Relaxed structures: SnGe2Si

A uniaxial stress strained SnGe2Si along [100]. Positive strain is tensile. Indices refer to the conventional cell of the ordered crystal (Cm). The atoms and the rest of the lattice relaxed, so that the only stress is the imposed one.

SnGe2Si (Cm), relaxed in PBE:
{"group": "Cm", "cell": {"a": 13.839, "b": 4.18, "c": 7.247, "beta": 99.95}, "sites": [["Ge", "2a", 0.0004, 0, 0.0036], ["Ge", "2a", 0.249, 0, 0.7651], ["Ge", "2a", 0.4332, 0, 0.8341], ["Ge", "2a", 0.4418, 0.5, 0.307], ["Si", "2a", 0.1795, 0, 0.0548], ["Si", "2a", 0.1956, 0.5, 0.5894], ["Sn", "2a", 0.004, 0.5, 0.515], ["Sn", "2a", 0.2462, 0.5, 0.2539]]}

SnGe2Si (Cm), -3% uniaxial strain along [100], relaxed in PBE:
{"group": "Cm", "cell": {"a": 13.423, "b": 4.195, "c": 7.3, "beta": 99.49}, "sites": [["Ge", "2a", 0.248, 0, 0.7639], ["Ge", "2a", 0.4344, 0, 0.8352], ["Ge", "2a", 0.4433, 0.5, 0.3078], ["Ge", "2a", 0.4991, 0.5, 0.0032], ["Si", "2a", 0.1807, 0, 0.0551], ["Si", "2a", 0.1972, 0.5, 0.5899], ["Sn", "2a", 0.0024, 0.5, 0.5144], ["Sn", "2a", 0.2446, 0.5, 0.2534]]}

SnGe2Si (Cm), -1.5% uniaxial strain along [100], relaxed in PBE:
{"group": "Cm", "cell": {"a": 13.631, "b": 4.186, "c": 7.273, "beta": 99.69}, "sites": [["Ge", "2a", 0.2485, 0, 0.7645], ["Ge", "2a", 0.4337, 0, 0.8347], ["Ge", "2a", 0.4425, 0.5, 0.3074], ["Ge", "2a", 0.4999, 0.5, 0.0034], ["Si", "2a", 0.1801, 0, 0.0549], ["Si", "2a", 0.1963, 0.5, 0.5896], ["Sn", "2a", 0.0032, 0.5, 0.5147], ["Sn", "2a", 0.2455, 0.5, 0.2537]]}

SnGe2Si (Cm), +1.5% uniaxial strain along [100], relaxed in PBE:
{"group": "Cm", "cell": {"a": 14.046, "b": 4.177, "c": 7.223, "beta": 100.21}, "sites": [["Ge", "2a", 0.0589, 0, 0.6932], ["Ge", "2a", 0.0673, 0.5, 0.1664], ["Ge", "2a", 0.2506, 0.5, 0.2344], ["Ge", "2a", 0.4991, 0.5, 0.9963], ["Si", "2a", 0.3049, 0, 0.4108], ["Si", "2a", 0.321, 0.5, 0.9453], ["Sn", "2a", 0.2532, 0, 0.7459], ["Sn", "2a", 0.4952, 0, 0.4848]]}

SnGe2Si (Cm), +3% uniaxial strain along [100], relaxed in PBE:
{"group": "Cm", "cell": {"a": 14.254, "b": 4.171, "c": 7.206, "beta": 100.51}, "sites": [["Ge", "2a", 0.0594, 0, 0.6935], ["Ge", "2a", 0.0676, 0.5, 0.167], ["Ge", "2a", 0.2504, 0.5, 0.2339], ["Ge", "2a", 0.4987, 0.5, 0.996], ["Si", "2a", 0.3054, 0, 0.4112], ["Si", "2a", 0.3214, 0.5, 0.9455], ["Sn", "2a", 0.2526, 0, 0.7456], ["Sn", "2a", 0.4946, 0, 0.4844]]}

SnGe2Si (Cm), +3% uniaxial strain along [100], other dimensions held, relaxed in PBE:
{"group": "Cm", "cell": {"a": 14.254, "b": 4.18, "c": 7.254, "beta": 100.24}, "sites": [["Ge", "2a", 0.0012, 0, 0.0043], ["Ge", "2a", 0.2495, 0, 0.766], ["Ge", "2a", 0.4326, 0, 0.833], ["Ge", "2a", 0.4407, 0.5, 0.3065], ["Si", "2a", 0.1787, 0, 0.0546], ["Si", "2a", 0.1946, 0.5, 0.5887], ["Sn", "2a", 0.0052, 0.5, 0.5154], ["Sn", "2a", 0.2472, 0.5, 0.2544]]}
